Relaxed structures: VCo5Ga6

Biaxial strain was applied to VCo5Ga6 in the (010) plane. Positive strain is tensile. The atoms and the rest of the lattice relaxed, so that the only stress is the imposed one.

VCo5Ga6 (Immm), spin-polarized, relaxed in PBEsol (VASP):
{"group": "Immm", "cell": {"a": 4.034, "b": 5.85, "c": 12.108}, "sites": [["Co", "2d", 0, 0.5, 0], ["Co", "4i", 0, 0, 0.3305], ["Co", "4j", 0, 0.5, 0.3378], ["Ga", "4h", 0, 0.2351, 0.5], ["Ga", "8l", 0, 0.2578, 0.1708], ["V", "2a", 0, 0, 0]]}

VCo5Ga6 (Immm), +1% biaxial strain in the (010) plane, spin-polarized, relaxed in PBEsol (VASP):
{"group": "Immm", "cell": {"a": 4.074, "b": 5.771, "c": 12.229}, "sites": [["Co", "2d", 0, 0.5, 0], ["Co", "4i", 0, 0, 0.3309], ["Co", "4j", 0, 0.5, 0.3375], ["Ga", "4h", 0, 0.2359, 0.5], ["Ga", "8l", 0, 0.2572, 0.1709], ["V", "2a", 0, 0, 0]]}

VCo5Ga6 (Immm), +2% biaxial strain in the (010) plane, spin-polarized, relaxed in PBEsol (VASP):
{"group": "Immm", "cell": {"a": 4.115, "b": 5.698, "c": 12.35}, "sites": [["Co", "2d", 0, 0.5, 0], ["Co", "4i", 0, 0, 0.3312], ["Co", "4j", 0, 0.5, 0.3374], ["Ga", "4h", 0, 0.2367, 0.5], ["Ga", "8l", 0, 0.2567, 0.171], ["V", "2a", 0, 0, 0]]}

VCo5Ga6 (Immm), +3% biaxial strain in the (010) plane, spin-polarized, relaxed in PBEsol (VASP):
{"group": "Immm", "cell": {"a": 4.155, "b": 5.631, "c": 12.472}, "sites": [["Co", "2d", 0, 0.5, 0], ["Co", "4i", 0, 0, 0.3316], ["Co", "4j", 0, 0.5, 0.3374], ["Ga", "4h", 0, 0.2374, 0.5], ["Ga", "8l", 0, 0.2563, 0.1713], ["V", "2a", 0, 0, 0]]}

VCo5Ga6 (Immm), +3% biaxial strain in the (010) plane, other dimensions held, spin-polarized, relaxed in PBEsol (VASP):
{"group": "Immm", "cell": {"a": 4.155, "b": 5.85, "c": 12.472}, "sites": [["Co", "2d", 0, 0.5, 0], ["Co", "4i", 0, 0, 0.3306], ["Co", "4j", 0, 0.5, 0.3379], ["Ga", "4h", 0, 0.2352, 0.5], ["Ga", "8l", 0, 0.2576, 0.1712], ["V", "2a", 0, 0, 0]]}
